Relaxed structures: RhCo3Al4

One point defect at a time was put into RhCo3Al4: Co vacancy (site 1 of 2); Al-on-Rh antisite; H interstitial. The perfect cell has 32 atoms. Its lattice was held, and the atoms relaxed.

A neutral Co vacancy (site 1 of 2) in RhCo3Al4 (P4/mmm), 32-atom cell, spin-polarized, relaxed in r2SCAN (VASP):
{"group": "I4/mmm", "cell": {"a": 5.735, "c": 22.88}, "sites": [["Al", "16m", 0.2465, 0.2465, 0.0603], ["Al", "16m", 0.2497, 0.2497, 0.3179], ["Co", "2b", 0, 0, 0.5], ["Co", "4c", 0, 0.5, 0], ["Co", "4e", 0, 0, 0.1235], ["Co", "4e", 0, 0, 0.3787], ["Co", "8g", 0, 0.5, 0.121], ["Rh", "4d", 0, 0.5, 0.25], ["Rh", "4e", 0, 0, 0.2506]]}

A neutral Co vacancy (site 1 of 2) in RhCo3Al4 (P4/mmm), 32-atom cell, spin-polarized, relaxed in PBEsol (VASP):
{"group": "I4/mmm", "cell": {"a": 5.737, "c": 22.844}, "sites": [["Al", "16m", 0.2453, 0.2453, 0.0599], ["Al", "16m", 0.2493, 0.2493, 0.3177], ["Co", "2b", 0, 0, 0.5], ["Co", "4c", 0, 0.5, 0], ["Co", "4e", 0, 0, 0.1241], ["Co", "4e", 0, 0, 0.3789], ["Co", "8g", 0, 0.5, 0.1209], ["Rh", "4d", 0, 0.5, 0.25], ["Rh", "4e", 0, 0, 0.2506]]}

A neutral Al-on-Rh antisite in RhCo3Al4 (P4/mmm), 32-atom cell, spin-polarized, relaxed in r2SCAN (VASP) (doubtful):
{"group": "I4/mmm", "cell": {"a": 5.735, "c": 22.88}, "sites": [["Al", "2a", 0, 0, 0], ["Al", "16m", 0.2445, 0.2445, 0.4296], ["Al", "16m", 0.248, 0.248, 0.1896], ["Co", "4d", 0, 0.5, 0.25], ["Co", "4e", 0, 0, 0.1266], ["Co", "4e", 0, 0, 0.2508], ["Co", "4e", 0, 0, 0.3701], ["Co", "8g", 0, 0.5, 0.1286], ["Rh", "2b", 0, 0, 0.5], ["Rh", "4c", 0, 0.5, 0]]}

A neutral Al-on-Rh antisite in RhCo3Al4 (P4/mmm), 32-atom cell, spin-polarized, relaxed in PBEsol (VASP) (doubtful: the result may have an error that comes from the set-up or the analysis):
{"group": "I4/mmm", "cell": {"a": 5.737, "c": 22.844}, "sites": [["Al", "2a", 0, 0, 0], ["Al", "16m", 0.2452, 0.2452, 0.4301], ["Al", "16m", 0.2481, 0.2481, 0.1896], ["Co", "4d", 0, 0.5, 0.25], ["Co", "4e", 0, 0, 0.1271], ["Co", "4e", 0, 0, 0.2508], ["Co", "4e", 0, 0, 0.3703], ["Co", "8g", 0, 0.5, 0.1286], ["Rh", "2b", 0, 0, 0.5], ["Rh", "4c", 0, 0.5, 0]]}

A neutral H interstitial in RhCo3Al4 (P4/mmm), 32-atom cell, spin-polarized, relaxed in r2SCAN (VASP) (doubtful):
{"group": "Imm2", "cell": {"a": 5.735, "b": 5.735, "c": 22.88}, "sites": [["Al", "4c", 0.2445, 0, 0.5625], ["Al", "4c", 0.2447, 0, 0.6863], ["Al", "4c", 0.246, 0.5, 0.6858], ["Al", "4c", 0.2463, 0.5, 0.5631], ["Al", "4c", 0.2488, 0.5, 0.9413], ["Al", "4c", 0.2489, 0, 0.9413], ["Al", "4c", 0.249, 0.5, 0.321], ["Al", "4c", 0.2491, 0, 0.321], ["Co", "4d", 0, 0.2343, 0.125], ["Co", "4d", 0, 0.249, 0.6249], ["Co", "4d", 0, 0.25, 0.8806], ["Co", "4d", 0, 0.25, 0.3807], ["Co", "4d", 0, 0.25, 0.0029], ["Co", "4d", 0, 0.2505, 0.5018], ["H", "2b", 0, 0.5, 0.1245], ["Rh", "4d", 0, 0.25, 0.2526], ["Rh", "4d", 0, 0.2503, 0.7538]]}

A neutral H interstitial in RhCo3Al4 (P4/mmm), 32-atom cell, spin-polarized, relaxed in PBEsol (VASP):
{"group": "Imm2", "cell": {"a": 5.737, "b": 5.737, "c": 22.844}, "sites": [["Al", "4c", 0.2452, 0, 0.5626], ["Al", "4c", 0.2455, 0, 0.6863], ["Al", "4c", 0.2463, 0.5, 0.6861], ["Al", "4c", 0.2463, 0.5, 0.5629], ["Al", "4c", 0.249, 0.5, 0.3206], ["Al", "4c", 0.249, 0.5, 0.9415], ["Al", "4c", 0.2491, 0, 0.3206], ["Al", "4c", 0.2491, 0, 0.9415], ["Co", "4d", 0, 0.2336, 0.1249], ["Co", "4d", 0, 0.2491, 0.6249], ["Co", "4d", 0, 0.25, 0.8806], ["Co", "4d", 0, 0.25, 0.3807], ["Co", "4d", 0, 0.2501, 0.0029], ["Co", "4d", 0, 0.2504, 0.5019], ["H", "2b", 0, 0.5, 0.1246], ["Rh", "4d", 0, 0.25, 0.2526], ["Rh", "4d", 0, 0.2502, 0.7537]]}
